Relaxed structures: Cs4AuBr3

In Cs4AuBr3, every Cs atom was replaced by Na or Rb. Each began in the structure of Cs4AuBr3, and the atoms and the lattice relaxed within its symmetry.

Cs4AuBr3 (Cmmm), relaxed in PBEsol (VASP):
{"group": "Cmmm", "cell": {"a": 10.178, "b": 14.368, "c": 5.073}, "sites": [["Au", "2c", 0, 0.5, 0.5], ["Br", "2d", 0, 0, 0.5], ["Br", "4e", 0.25, 0.25, 0], ["Cs", "4g", 0.2496, 0.5, 0], ["Cs", "4j", 0, 0.2507, 0.5]]}

Cs4AuBr3 (Cmmm), relaxed in GAM (VASP):
{"group": "Cmmm", "cell": {"a": 10.535, "b": 14.888, "c": 5.262}, "sites": [["Au", "2c", 0, 0.5, 0.5], ["Br", "2d", 0, 0, 0.5], ["Br", "4e", 0.25, 0.25, 0], ["Cs", "4g", 0.2462, 0, 0], ["Cs", "4j", 0, 0.2483, 0.5]]}

Cs4AuBr3 (Cmmm), relaxed in LDA (ABINIT):
{"group": "Cmmm", "cell": {"a": 9.903, "b": 13.975, "c": 4.934}, "sites": [["Au", "2c", 0, 0.5, 0.5], ["Br", "2d", 0, 0, 0.5], ["Br", "4e", 0.25, 0.25, 0], ["Cs", "4g", 0.2476, 0.5, 0], ["Cs", "4j", 0, 0.2518, 0.5]]}

Cs4AuBr3 (Cmmm), relaxed in vdW-DF-cx (SIESTA):
{"group": "Cmmm", "cell": {"a": 10.181, "b": 14.364, "c": 5.067}, "sites": [["Au", "2c", 0, 0.5, 0.5], ["Br", "2d", 0, 0, 0.5], ["Br", "4e", 0.25, 0.25, 0], ["Cs", "4g", 0.2492, 0.5, 0], ["Cs", "4j", 0, 0.2507, 0.5]]}

Na4AuBr3 (Cmmm), relaxed in PBEsol (VASP):
{"group": "Cmmm", "cell": {"a": 8.435, "b": 11.884, "c": 4.165}, "sites": [["Au", "2c", 0, 0.5, 0.5], ["Br", "2d", 0, 0, 0.5], ["Br", "4e", 0.25, 0.25, 0], ["Na", "4g", 0.2456, 0, 0], ["Na", "4j", 0, 0.2479, 0.5]]}

Na4AuBr3 (Cmmm), relaxed in r2SCAN (VASP):
{"group": "Cmmm", "cell": {"a": 8.438, "b": 11.909, "c": 4.177}, "sites": [["Au", "2c", 0, 0.5, 0.5], ["Br", "2d", 0, 0, 0.5], ["Br", "4e", 0.25, 0.25, 0], ["Na", "4g", 0.2437, 0, 0], ["Na", "4j", 0, 0.2492, 0.5]]}

Na4AuBr3 (Cmmm), relaxed in GAM (VASP):
{"group": "Cmmm", "cell": {"a": 8.719, "b": 12.316, "c": 4.326}, "sites": [["Au", "2c", 0, 0.5, 0.5], ["Br", "2d", 0, 0, 0.5], ["Br", "4e", 0.25, 0.25, 0], ["Na", "4g", 0.2448, 0, 0], ["Na", "4j", 0, 0.2468, 0.5]]}

Na4AuBr3 (Cmmm), relaxed in vdW-DF-cx (SIESTA):
{"group": "Cmmm", "cell": {"a": 8.528, "b": 12.009, "c": 4.212}, "sites": [["Au", "2c", 0, 0.5, 0.5], ["Br", "2d", 0, 0, 0.5], ["Br", "4e", 0.25, 0.25, 0], ["Na", "4g", 0.2465, 0, 0], ["Na", "4j", 0, 0.2485, 0.5]]}

Rb4AuBr3 (Cmmm), relaxed in PBEsol (VASP):
{"group": "Cmmm", "cell": {"a": 9.718, "b": 13.716, "c": 4.84}, "sites": [["Au", "2c", 0, 0.5, 0.5], ["Br", "2d", 0, 0, 0.5], ["Br", "4e", 0.25, 0.25, 0], ["Rb", "4g", 0.2478, 0, 0], ["Rb", "4j", 0, 0.2492, 0.5]]}

Rb4AuBr3 (Cmmm), relaxed in GAM (VASP):
{"group": "Cmmm", "cell": {"a": 9.973, "b": 14.086, "c": 4.974}, "sites": [["Au", "2c", 0, 0.5, 0.5], ["Br", "2d", 0, 0, 0.5], ["Br", "4e", 0.25, 0.25, 0], ["Rb", "4g", 0.2453, 0, 0], ["Rb", "4j", 0, 0.2477, 0.5]]}

Rb4AuBr3 (Cmmm), relaxed in LDA (ABINIT):
{"group": "Cmmm", "cell": {"a": 9.449, "b": 13.328, "c": 4.701}, "sites": [["Au", "2c", 0, 0.5, 0.5], ["Br", "2d", 0, 0, 0.5], ["Br", "4e", 0.25, 0.25, 0], ["Rb", "4g", 0.2492, 0, 0], ["Rb", "4j", 0, 0.2499, 0.5]]}

Rb4AuBr3 (Cmmm), relaxed in vdW-DF-cx (SIESTA):
{"group": "Cmmm", "cell": {"a": 9.789, "b": 13.799, "c": 4.86}, "sites": [["Au", "2c", 0, 0.5, 0.5], ["Br", "2d", 0, 0, 0.5], ["Br", "4e", 0.25, 0.25, 0], ["Rb", "4g", 0.248, 0, 0], ["Rb", "4j", 0, 0.2492, 0.5]]}

Rb4AuBr3 (Cmmm), held on the lattice of Cs4AuBr3, relaxed in HSE06 (VASP):
{"group": "Cmmm", "cell": {"a": 10.441, "b": 14.753, "c": 5.213}, "sites": [["Au", "2c", 0, 0.5, 0.5], ["Br", "2d", 0, 0, 0.5], ["Br", "4e", 0.25, 0.25, 0], ["Rb", "4g", 0.2442, 0, 0], ["Rb", "4j", 0, 0.2474, 0.5]]}

Rb4AuBr3 (Cmmm), held on the lattice of Cs4AuBr3, relaxed in PBEsol (VASP):
{"group": "Cmmm", "cell": {"a": 10.178, "b": 14.368, "c": 5.073}, "sites": [["Au", "2c", 0, 0.5, 0.5], ["Br", "2d", 0, 0, 0.5], ["Br", "4e", 0.25, 0.25, 0], ["Rb", "4g", 0.2465, 0, 0], ["Rb", "4j", 0, 0.2486, 0.5]]}

Rb4AuBr3 (Cmmm), held on the lattice of Cs4AuBr3, relaxed in r2SCAN (VASP):
{"group": "Cmmm", "cell": {"a": 10.353, "b": 14.62, "c": 5.163}, "sites": [["Au", "2c", 0, 0.5, 0.5], ["Br", "2d", 0, 0, 0.5], ["Br", "4e", 0.25, 0.25, 0], ["Rb", "4g", 0.2466, 0, 0], ["Rb", "4j", 0, 0.2485, 0.5]]}

Rb4AuBr3 (Cmmm), held on the lattice of Cs4AuBr3, relaxed in GAM (VASP):
{"group": "Cmmm", "cell": {"a": 10.535, "b": 14.888, "c": 5.262}, "sites": [["Au", "2c", 0, 0.5, 0.5], ["Br", "2d", 0, 0, 0.5], ["Br", "4e", 0.25, 0.25, 0], ["Rb", "4g", 0.244, 0, 0], ["Rb", "4j", 0, 0.2469, 0.5]]}

Rb4AuBr3 (Cmmm), held on the lattice of Cs4AuBr3, relaxed in vdW-DF-cx (SIESTA):
{"group": "Cmmm", "cell": {"a": 10.18, "b": 14.366, "c": 5.067}, "sites": [["Au", "2c", 0, 0.5, 0.5], ["Br", "2d", 0, 0, 0.5], ["Br", "4e", 0.25, 0.25, 0], ["Rb", "4g", 0.2473, 0, 0], ["Rb", "4j", 0, 0.2492, 0.5]]}
